Relaxed structures: FeNiAu2

In FeNiAu2, one Ni atom in 8 was replaced by Co, Pd or Ag. All runs used one cell of 32 atoms, in which the atoms and the lattice relaxed.

FeNiAu2 (P4mm), spin-polarized, relaxed in PBEsol:
{"group": "P4mm", "cell": {"a": 2.76, "c": 7.377}, "sites": [["Au", "1a", 0, 0, 0.5644], ["Au", "1b", 0.5, 0.5, 0.2631], ["Fe", "1a", 0, 0, 0.0079], ["Ni", "1b", 0.5, 0.5, 0.8131]]}

Co substituting for Ni in FeNiAu2 (P4mm), 1 in 8, spin-polarized, relaxed in PBEsol:
{"group": "I4mm", "cell": {"a": 7.872, "c": 14.529}, "sites": [["Au", "2a", 0, 0, 0.136], ["Au", "2a", 0, 0, 0.6297], ["Au", "4b", 0, 0.5, 0.13], ["Au", "8c", 0.2496, 0.2496, 0.6312], ["Au", "8d", 0, 0.2497, 0.2842], ["Au", "8d", 0, 0.2509, 0.7807], ["Co", "2a", 0, 0, 0.4132], ["Fe", "8d", 0, 0.2422, 0.0047], ["Fe", "8d", 0, 0.2518, 0.5013], ["Ni", "2a", 0, 0, 0.9034], ["Ni", "4b", 0, 0.5, 0.4079], ["Ni", "8c", 0.2467, 0.2467, 0.9069]]}

Co substituting for Ni in FeNiAu2 (P4mm), 1 in 8, spin-polarized, relaxed in r2SCAN (doubtful: it relaxed to a cell whose proportions differ from the given one's by over 8%):
{"group": "I4mm", "cell": {"a": 8.26, "c": 13.699}, "sites": [["Au", "2a", 0, 0, 0.1273], ["Au", "2a", 0, 0, 0.6274], ["Au", "4b", 0, 0.5, 0.133], ["Au", "8c", 0.2499, 0.2499, 0.1306], ["Au", "8d", 0, 0.2483, 0.7845], ["Au", "8d", 0, 0.249, 0.2837], ["Co", "2a", 0, 0, 0.4119], ["Fe", "8d", 0, 0.2538, 0.0003], ["Fe", "8d", 0, 0.2543, 0.501], ["Ni", "2a", 0, 0, 0.9113], ["Ni", "4b", 0, 0.5, 0.4064], ["Ni", "8c", 0.2496, 0.2496, 0.4092]]}

Pd substituting for Ni in FeNiAu2 (P4mm), 1 in 8, spin-polarized, relaxed in PBEsol:
{"group": "I4mm", "cell": {"a": 7.812, "c": 14.89}, "sites": [["Au", "2a", 0, 0, 0.1305], ["Au", "2a", 0, 0, 0.6236], ["Au", "4b", 0, 0.5, 0.136], ["Au", "8c", 0.2492, 0.2492, 0.6317], ["Au", "8d", 0, 0.2478, 0.7819], ["Au", "8d", 0, 0.2515, 0.2798], ["Fe", "8d", 0, 0.2511, 0.0051], ["Fe", "8d", 0, 0.2702, 0.5056], ["Ni", "2a", 0, 0, 0.9072], ["Ni", "4b", 0, 0.5, 0.4029], ["Ni", "8c", 0.2488, 0.2488, 0.9068], ["Pd", "2a", 0, 0, 0.4109]]}

Pd substituting for Ni in FeNiAu2 (P4mm), 1 in 8, spin-polarized, relaxed in r2SCAN (doubtful: it relaxed to a cell whose proportions differ from the given one's by over 8%):
{"group": "I4mm", "cell": {"a": 8.259, "c": 13.853}, "sites": [["Au", "2a", 0, 0, 0.129], ["Au", "2a", 0, 0, 0.6282], ["Au", "4b", 0, 0.5, 0.133], ["Au", "8c", 0.2495, 0.2495, 0.6305], ["Au", "8d", 0, 0.247, 0.7862], ["Au", "8d", 0, 0.2553, 0.28], ["Fe", "8d", 0, 0.2501, 0.9998], ["Fe", "8d", 0, 0.2624, 0.5036], ["Ni", "2a", 0, 0, 0.9106], ["Ni", "4b", 0, 0.5, 0.4064], ["Ni", "8c", 0.2463, 0.2463, 0.4096], ["Pd", "2a", 0, 0, 0.408]]}

Ag substituting for Ni in FeNiAu2 (P4mm), 1 in 8, spin-polarized, relaxed in PBEsol:
{"group": "I4mm", "cell": {"a": 7.817, "c": 14.937}, "sites": [["Ag", "2a", 0, 0, 0.4096], ["Au", "2a", 0, 0, 0.1299], ["Au", "2a", 0, 0, 0.6193], ["Au", "4b", 0, 0.5, 0.1376], ["Au", "8c", 0.249, 0.249, 0.6319], ["Au", "8d", 0, 0.2469, 0.7817], ["Au", "8d", 0, 0.2521, 0.2796], ["Fe", "8d", 0, 0.2532, 0.0055], ["Fe", "8d", 0, 0.2766, 0.5065], ["Ni", "2a", 0, 0, 0.908], ["Ni", "4b", 0, 0.5, 0.4015], ["Ni", "8c", 0.2467, 0.2467, 0.9071]]}
